Relaxed structures: HgZn2S3

In HgZn2S3, one Hg atom in 6 was replaced by Al or In. All runs used one cell of 36 atoms, in which the atoms and the lattice relaxed.

Al substituting for Hg in HgZn2S3 (P63mc), 1 in 6, relaxed in PBE (Quantum ESPRESSO):
{"group": "P31m", "cell": {"a": 6.839, "c": 19.615}, "sites": [["Al", "1a", 0, 0, 0.3362], ["Hg", "2b", "1/3", "2/3", 0.3275], ["Hg", "3c", 0, 0.6651, 0.8289], ["S", "1a", 0, 0, 0.216], ["S", "1a", 0, 0, 0.5436], ["S", "2b", "1/3", "2/3", 0.198], ["S", "2b", "1/3", "2/3", 0.5378], ["S", "3c", 0, 0.3046, 0.3812], ["S", "3c", 0, 0.3327, 0.887], ["S", "3c", 0, 0.665, 0.698], ["S", "3c", 0, 0.6706, 0.0451], ["Zn", "1a", 0, 0, 0.6644], ["Zn", "2b", "1/3", "2/3", 0.6602], ["Zn", "3c", 0, 0.3272, 0.5038], ["Zn", "3c", 0, 0.3352, 0.006], ["Zn", "3c", 0, 0.6684, 0.1643]]}

In substituting for Hg in HgZn2S3 (P63mc), 1 in 6, relaxed in PBE (Quantum ESPRESSO):
{"group": "P31m", "cell": {"a": 6.858, "c": 19.804}, "sites": [["Hg", "2b", "1/3", "2/3", 0.3251], ["Hg", "3c", 0, 0.6667, 0.8292], ["In", "1a", 0, 0, 0.3346], ["S", "1a", 0, 0, 0.2039], ["S", "1a", 0, 0, 0.544], ["S", "2b", "1/3", "2/3", 0.1972], ["S", "2b", "1/3", "2/3", 0.543], ["S", "3c", 0, 0.3313, 0.3864], ["S", "3c", 0, 0.3335, 0.886], ["S", "3c", 0, 0.6664, 0.6997], ["S", "3c", 0, 0.6682, 0.0423], ["Zn", "1a", 0, 0, 0.6642], ["Zn", "2b", "1/3", "2/3", 0.6633], ["Zn", "3c", 0, 0.3321, 0.5074], ["Zn", "3c", 0, 0.3341, 0.0039], ["Zn", "3c", 0, 0.6667, 0.1604]]}
